K2HgCl4 (C2/m)

The starting structure is a calculated one from the Alexandria database (agm003441406).

How was it computed?
r2SCAN: meta-GGA DFT (our DFT code), gave the structure
HSE06: hybrid DFT (our DFT code), at the r2SCAN geometry
PBEsol: plane-wave DFT (our DFT code), relaxed for itself

Computing times, on virtual CPUs of a shared AMD EPYC server
Method | k-points | One run
r2SCAN (our DFT code) | 7×7×7 | 2.1 min on 1 CPU
PBEsol (our DFT code) | 7×7×7 | 74 s on 1 CPU
r2SCAN+D3(BJ)-ATM (our DFT code) | 7×7×7 | 85 s on 1 CPU
HSE06 (our DFT code) | 4×4×4 | 59 s on 2 CPUs
DD-r2SCANH (our DFT code) | 4×4×4 | 1.9 min on 2 CPUs
One run is the wall time to compute the 7-atom cell from scratch, at fixed geometry with those k-points, plus any analysis of its bands, orbitals and charges, which differs between methods. One run of DD-r2SCANH (our DFT code) leaves out the run for its permittivity.

Spin-orbit coupling is left out of the properties listed below, though the crystal holds Hg.

Where are the atoms?
The crystal is monoclinic, C2/m (No. 12), with a = 14.114 Å, b = 4.190 Å, c = 8.018 Å, β = 120.4°. Its sites are Cl 4i (0.0342, 0, 0.332), 4i (0.6616, 0, 0.098); K 4i (0.3461, 0, 0.303); Hg 2a (0, 0, 0). K has 7 Cl at 3.09 to 3.30 Å; Hg has 6 Cl at 2.45 to 2.90 Å.

What is known of its stability?
At 0 K, r2SCAN finds no imaginary vibration at the zone centre.

What does the calculation predict?
Band gap (eV): r2SCAN gives 2.91, HSE06 gives 3.71, PBEsol gives 2.38
Formation energy (eV/atom): r2SCAN gives −1.622, PBEsol gives −1.436
Volume per atom (Å³): r2SCAN gives 29.20, PBEsol gives 28.50
Bulk modulus (GPa): PBEsol gives 19
Harmonic-mean electron mass (m_e): r2SCAN gives 0.509, PBEsol gives 0.445
Mean electronic permittivity: r2SCAN gives 2.87, PBEsol gives 3.15

In r2SCAN the gap is indirect; the valence edge is mainly Cl p; the conduction edge is mainly Hg s and Cl p. The hybrid DD-r2SCANH in our DFT code disagrees on the band gap, giving 5.47 eV. Local-orbital LDA in the program CP2K has no result, as it relaxes the crystal to another structure.